Ti3Co4Ge4 (Immm)

The starting structure is a calculated one from the Alexandria database (agm002244696).

How was it computed?
The geometry is from r2SCAN (VASP, 500 eV cutoff) under symmetry constraints. Single-point runs followed with SG4 (VASP). Values from PBEsol (Quantum ESPRESSO) and the machine-learned potential MACE-MPA-0 follow a separate relaxation.

Computing times, on virtual CPUs of a shared AMD EPYC server
Method | k-points | One run
r2SCAN (VASP) | 9×9×9 | not given
r2SCAN (GPAW) | 9×9×9 | 34 min on 8 CPUs
PBEsol (Quantum ESPRESSO) | 9×9×9 | not given
SG4 (VASP) | 9×9×9 | not given
MACE-MPA-0 | n/a | under 1 s on 1 CPU
One run is the wall time to compute the 11-atom cell from scratch, at fixed geometry with those k-points, plus any analysis of its bands, orbitals and charges, which differs between methods.

The properties listed below are for a state with no moment on Co. SG4 is a GGA for solids, built on the semiclassical atom's expansion to fourth order. The density of states is a broadened average over interpolated bands, and can be 20% or more from the value at the Fermi level itself.

What does the calculation predict?
Property | r2SCAN | PBEsol | MACE-MPA-0 | SG4
Formation energy (eV/atom) | −0.459 | −0.559 | −0.501 | n/a
Volume per atom (Å³) | 13.49 | 13.30 | 13.83 | n/a
Bulk modulus (GPa) | n/a | n/a | 178 | n/a
Density of states within 0.4 eV of E_F (states/eV per atom) | 0.71 | 0.77 | n/a | 0.79

It has no band gap in r2SCAN, and the states at the Fermi level are mainly Co d and Ti d.

What is known of its stability?
At 0 K, MACE-MPA-0 finds no imaginary vibration in a supercell of 44 atoms.

Where are the atoms?
The crystal is orthorhombic (Immm). Its primitive cell in extended XYZ format, in Å:
11
Lattice="-3.6863 0 0 0 6.498 0 1.8432 -3.249 -6.1964" pbc="T T T"
Ti 0 0 0
Ti 0 3.249 -1.584
Ti -1.843 0 -4.612
Co -1.843 5.183 -2.198
Co 0 -1.934 -3.998
Co -1.843 1.315 -2.198
Co 0 1.934 -3.998
Ge -1.843 4.544 0
Ge -1.843 1.954 0
Ge -1.843 3.249 -3.53
Ge 0 0 -2.667